Relaxed structures: Ti3Co2Ir3

A uniaxial stress strained Ti3Co2Ir3 along [0001]. Positive strain is tensile. Indices refer to the conventional cell of the ordered crystal (P-62m). The atoms and the rest of the lattice relaxed, so that the only stress is the imposed one.

Ti3Co2Ir3 (P-62m), relaxed in r2SCAN+SOC:
{"group": "P-62m", "cell": {"a": 6.592, "c": 2.905}, "sites": [["Co", "2d", "1/3", "2/3", 0.5], ["Ir", "3g", 0, 0.237, 0.5], ["Ti", "3f", 0, 0.591, 0]]}

Ti3Co2Ir3 (P-62m), relaxed in HISS:
{"group": "P-62m", "cell": {"a": 6.545, "c": 2.882}, "sites": [["Co", "2d", "1/3", "2/3", 0.5], ["Ir", "3g", 0, 0.2369, 0.5], ["Ti", "3f", 0, 0.5905, 0]]}

Ti3Co2Ir3 (P-62m), -1.2% uniaxial strain along [0001], relaxed in r2SCAN:
{"group": "P-62m", "cell": {"a": 6.609, "c": 2.872}, "sites": [["Co", "2d", "1/3", "2/3", 0.5], ["Ir", "3g", 0, 0.2371, 0.5], ["Ti", "3f", 0, 0.5913, 0]]}

Ti3Co2Ir3 (P-62m), -1.2% uniaxial strain along [0001], relaxed in PBEsol:
{"group": "P-62m", "cell": {"a": 6.587, "c": 2.848}, "sites": [["Co", "2d", "1/3", "2/3", 0.5], ["Ir", "3g", 0, 0.2364, 0.5], ["Ti", "3f", 0, 0.5923, 0]]}

Ti3Co2Ir3 (P-62m), -1.2% uniaxial strain along [0001], relaxed in r2SCAN+SOC:
{"group": "P-62m", "cell": {"a": 6.613, "c": 2.87}, "sites": [["Co", "2d", "1/3", "2/3", 0.5], ["Ir", "3g", 0, 0.2365, 0.5], ["Ti", "3f", 0, 0.5912, 0]]}

Ti3Co2Ir3 (P-62m), -1.2% uniaxial strain along [0001], relaxed in HISS:
{"group": "P-62m", "cell": {"a": 6.565, "c": 2.847}, "sites": [["Co", "2d", "1/3", "2/3", 0.5], ["Ir", "3g", 0, 0.2371, 0.5], ["Ti", "3f", 0, 0.5921, 0]]}

Ti3Co2Ir3 (P-62m), -2.4% uniaxial strain along [0001], relaxed in r2SCAN:
{"group": "P-62m", "cell": {"a": 6.629, "c": 2.837}, "sites": [["Co", "2d", "1/3", "2/3", 0.5], ["Ir", "3g", 0, 0.2367, 0.5], ["Ti", "3f", 0, 0.5918, 0]]}

Ti3Co2Ir3 (P-62m), -2.4% uniaxial strain along [0001], relaxed in PBEsol:
{"group": "P-62m", "cell": {"a": 6.609, "c": 2.813}, "sites": [["Co", "2d", "1/3", "2/3", 0.5], ["Ir", "3g", 0, 0.2359, 0.5], ["Ti", "3f", 0, 0.5926, 0]]}

Ti3Co2Ir3 (P-62m), -2.4% uniaxial strain along [0001], relaxed in r2SCAN+SOC:
{"group": "P-62m", "cell": {"a": 6.635, "c": 2.835}, "sites": [["Co", "2d", "1/3", "2/3", 0.5], ["Ir", "3g", 0, 0.2359, 0.5], ["Ti", "3f", 0, 0.5914, 0]]}

Ti3Co2Ir3 (P-62m), -2.4% uniaxial strain along [0001], relaxed in HISS:
{"group": "P-62m", "cell": {"a": 6.584, "c": 2.812}, "sites": [["Co", "2d", "1/3", "2/3", 0.5], ["Ir", "3g", 0, 0.2369, 0.5], ["Ti", "3f", 0, 0.5922, 0]]}

Ti3Co2Ir3 (P-62m), -3.6% uniaxial strain along [0001], relaxed in r2SCAN:
{"group": "P-62m", "cell": {"a": 6.653, "c": 2.803}, "sites": [["Co", "2d", "1/3", "2/3", 0.5], ["Ir", "3g", 0, 0.2362, 0.5], ["Ti", "3f", 0, 0.5923, 0]]}

Ti3Co2Ir3 (P-62m), -3.6% uniaxial strain along [0001], relaxed in PBEsol:
{"group": "P-62m", "cell": {"a": 6.632, "c": 2.778}, "sites": [["Co", "2d", "1/3", "2/3", 0.5], ["Ir", "3g", 0, 0.2354, 0.5], ["Ti", "3f", 0, 0.593, 0]]}

Ti3Co2Ir3 (P-62m), -3.6% uniaxial strain along [0001], relaxed in r2SCAN+SOC:
{"group": "P-62m", "cell": {"a": 6.658, "c": 2.8}, "sites": [["Co", "2d", "1/3", "2/3", 0.5], ["Ir", "3g", 0, 0.2353, 0.5], ["Ti", "3f", 0, 0.5916, 0]]}

Ti3Co2Ir3 (P-62m), -3.6% uniaxial strain along [0001], relaxed in HISS:
{"group": "P-62m", "cell": {"a": 6.604, "c": 2.778}, "sites": [["Co", "2d", "1/3", "2/3", 0.5], ["Ir", "3g", 0, 0.2366, 0.5], ["Ti", "3f", 0, 0.5916, 0]]}

Ti3Co2Ir3 (P-62m), -3.6% uniaxial strain along [0001], relaxed in HSE06:
{"group": "P-62m", "cell": {"a": 6.619, "c": 2.792}, "sites": [["Co", "2d", "1/3", "2/3", 0.5], ["Ir", "3g", 0, 0.2371, 0.5], ["Ti", "3f", 0, 0.5929, 0]]}

Ti3Co2Ir3 (P-62m), -3.6% uniaxial strain along [0001], other dimensions held, relaxed in r2SCAN:
{"group": "P-62m", "cell": {"a": 6.589, "c": 2.803}, "sites": [["Co", "2d", "1/3", "2/3", 0.5], ["Ir", "3g", 0, 0.2363, 0.5], ["Ti", "3f", 0, 0.5918, 0]]}

Ti3Co2Ir3 (P-62m), -3.6% uniaxial strain along [0001], other dimensions held, relaxed in PBEsol:
{"group": "P-62m", "cell": {"a": 6.566, "c": 2.778}, "sites": [["Co", "2d", "1/3", "2/3", 0.5], ["Ir", "3g", 0, 0.2356, 0.5], ["Ti", "3f", 0, 0.5925, 0]]}

Ti3Co2Ir3 (P-62m), -3.6% uniaxial strain along [0001], other dimensions held, relaxed in r2SCAN+SOC:
{"group": "P-62m", "cell": {"a": 6.592, "c": 2.8}, "sites": [["Co", "2d", "1/3", "2/3", 0.5], ["Ir", "3g", 0, 0.2356, 0.5], ["Ti", "3f", 0, 0.5915, 0]]}

Ti3Co2Ir3 (P-62m), -3.6% uniaxial strain along [0001], other dimensions held, relaxed in HISS:
{"group": "P-62m", "cell": {"a": 6.547, "c": 2.778}, "sites": [["Co", "2d", "1/3", "2/3", 0.5], ["Ir", "3g", 0, 0.2367, 0.5], ["Ti", "3f", 0, 0.5921, 0]]}
